Relaxed structures: GdRu3B2

In GdRu3B2, one B atom in 12 was replaced by N or Al. All runs used one cell of 36 atoms, in which the atoms and the lattice relaxed.

GdRu3B2 (P6/mmm), spin-polarized, relaxed in r2SCAN:
{"group": "P6/mmm", "cell": {"a": 5.496, "c": 3.019}, "sites": [["B", "2c", "1/3", "2/3", 0], ["Gd", "1a", 0, 0, 0], ["Ru", "3g", 0, 0.5, 0.5]]}

GdRu3B2 (P6/mmm), spin-polarized, relaxed in HSE06:
{"group": "P6/mmm", "cell": {"a": 5.467, "c": 3.022}, "sites": [["B", "2c", "1/3", "2/3", 0], ["Gd", "1a", 0, 0, 0], ["Ru", "3g", 0, 0.5, 0.5]]}

GdRu3B2 (P6/mmm), spin-polarized, relaxed in HISS:
{"group": "P6/mmm", "cell": {"a": 5.45, "c": 3.031}, "sites": [["B", "2c", "1/3", "2/3", 0], ["Gd", "1a", 0, 0, 0], ["Ru", "3g", 0, 0.5, 0.5]]}

N substituting for B in GdRu3B2 (P6/mmm), 1 in 12, spin-polarized, relaxed in PBEsol:
{"group": "R32", "cell": {"a": 9.483, "c": 17.834}, "sites": [["B", "3a", 0, 0, 0], ["B", "6c", 0, 0, 0.1661], ["B", "6c", 0, 0, 0.3343], ["B", "9d", 0, 0.3361, 0], ["B", "9e", 0, 0.3396, 0.5], ["Gd", "9d", 0, 0.6584, 0], ["Gd", "9e", 0, 0.6476, 0.5], ["N", "3b", 0, 0, 0.5], ["Ru", "18f", 0.0004, 0.165, 0.579], ["Ru", "18f", 0.0032, 0.1679, 0.2511], ["Ru", "18f", 0.0045, 0.1698, 0.0818]]}

N substituting for B in GdRu3B2 (P6/mmm), 1 in 12, spin-polarized, relaxed in r2SCAN:
{"group": "R32", "cell": {"a": 9.533, "c": 17.994}, "sites": [["B", "3a", 0, 0, 0], ["B", "6c", 0, 0, 0.1663], ["B", "6c", 0, 0, 0.3339], ["B", "9d", 0, 0.3354, 0], ["B", "9e", 0, 0.3386, 0.5], ["Gd", "9d", 0, 0.6584, 0], ["Gd", "9e", 0, 0.6472, 0.5], ["N", "3b", 0, 0, 0.5], ["Ru", "18f", 0.0005, 0.1651, 0.5794], ["Ru", "18f", 0.0032, 0.1681, 0.2511], ["Ru", "18f", 0.0044, 0.1697, 0.0819]]}

N substituting for B in GdRu3B2 (P6/mmm), 1 in 12, spin-polarized, relaxed in HSE06:
{"group": "R32", "cell": {"a": 9.495, "c": 17.94}, "sites": [["B", "3a", 0, 0, 0], ["B", "6c", 0, 0, 0.1669], ["B", "6c", 0, 0, 0.3334], ["B", "9d", 0, 0.3341, 0], ["B", "9e", 0, 0.338, 0.5], ["Gd", "9d", 0, 0.6594, 0], ["Gd", "9e", 0, 0.6427, 0.5], ["N", "3b", 0, 0, 0.5], ["Ru", "18f", 0.0002, 0.1642, 0.579], ["Ru", "18f", 0.0049, 0.1692, 0.2515], ["Ru", "18f", 0.0058, 0.1704, 0.0822]]}

N substituting for B in GdRu3B2 (P6/mmm), 1 in 12, spin-polarized, relaxed in HISS:
{"group": "R32", "cell": {"a": 9.453, "c": 18.034}, "sites": [["B", "3a", 0, 0, 0], ["B", "6c", 0, 0, 0.1672], ["B", "6c", 0, 0, 0.3331], ["B", "9d", 0, 0.3338, 0], ["B", "9e", 0, 0.3368, 0.5], ["Gd", "9d", 0, 0.6592, 0], ["Gd", "9e", 0, 0.6485, 0.5], ["N", "3b", 0, 0, 0.5], ["Ru", "18f", 0.0004, 0.164, 0.4198], ["Ru", "18f", 0.0025, 0.1685, 0.0825], ["Ru", "18f", 0.0027, 0.1684, 0.251]]}

Al substituting for B in GdRu3B2 (P6/mmm), 1 in 12, spin-polarized, relaxed in PBEsol:
{"group": "R32", "cell": {"a": 9.49, "c": 18.337}, "sites": [["Al", "3b", 0, 0, 0.5], ["B", "3a", 0, 0, 0], ["B", "6c", 0, 0, 0.1691], ["B", "6c", 0, 0, 0.3273], ["B", "9d", 0, 0.3194, 0], ["B", "9e", 0, 0.3185, 0.5], ["Gd", "9d", 0, 0.6857, 0], ["Gd", "9e", 0, 0.6745, 0.5], ["Ru", "18f", 0.0003, 0.1697, 0.2472], ["Ru", "18f", 0.0016, 0.1665, 0.0875], ["Ru", "18f", 0.0032, 0.173, 0.4039]]}

Al substituting for B in GdRu3B2 (P6/mmm), 1 in 12, spin-polarized, relaxed in r2SCAN:
{"group": "R32", "cell": {"a": 9.554, "c": 18.446}, "sites": [["Al", "3b", 0, 0, 0.5], ["B", "3a", 0, 0, 0], ["B", "6c", 0, 0, 0.1684], ["B", "6c", 0, 0, 0.3287], ["B", "9d", 0, 0.3222, 0], ["B", "9e", 0, 0.3237, 0.5], ["Gd", "9d", 0, 0.6851, 0], ["Gd", "9e", 0, 0.6739, 0.5], ["Ru", "18f", 0.0007, 0.1689, 0.2475], ["Ru", "18f", 0.0008, 0.1661, 0.0867], ["Ru", "18f", 0.0029, 0.1733, 0.4051]]}
